Relaxed structures: In5N2As2Sb

In In5N2As2Sb, every In atom was replaced by Al or Ga. Each began in the structure of In5N2As2Sb, and the atoms and the lattice relaxed within its symmetry.

Al5N2As2Sb (Cm), relaxed in PBEsol (VASP):
{"group": "Cm", "cell": {"a": 12.133, "b": 3.604, "c": 9.233, "beta": 120.53}, "sites": [["Al", "2a", 0.0534, 0.5, 0.0988], ["Al", "2a", 0.0737, 0, 0.8506], ["Al", "2a", 0.1856, 0, 0.5909], ["Al", "2a", 0.3098, 0.5, 0.9046], ["Al", "2a", 0.3808, 0, 0.3297], ["As", "2a", 0.0975, 0.5, 0.3912], ["As", "2a", 0.268, 0.5, 0.1394], ["N", "2a", 0.2229, 0, 0.8173], ["N", "2a", 0.4919, 0.5, 0.995], ["Sb", "2a", 0.4163, 0, 0.6325]]}

Ga5N2As2Sb (Cm), relaxed in PBEsol (VASP):
{"group": "Cm", "cell": {"a": 12.261, "b": 3.706, "c": 9.242, "beta": 119.36}, "sites": [["As", "2a", 0.0972, 0.5, 0.3967], ["As", "2a", 0.2776, 0.5, 0.1557], ["Ga", "2a", 0.0558, 0, 0.8224], ["Ga", "2a", 0.0638, 0.5, 0.1066], ["Ga", "2a", 0.1876, 0, 0.5882], ["Ga", "2a", 0.311, 0.5, 0.9158], ["Ga", "2a", 0.3829, 0, 0.3295], ["N", "2a", 0.2183, 0, 0.8176], ["N", "2a", 0.4948, 0.5, 0.9928], ["Sb", "2a", 0.411, 0, 0.6245]]}
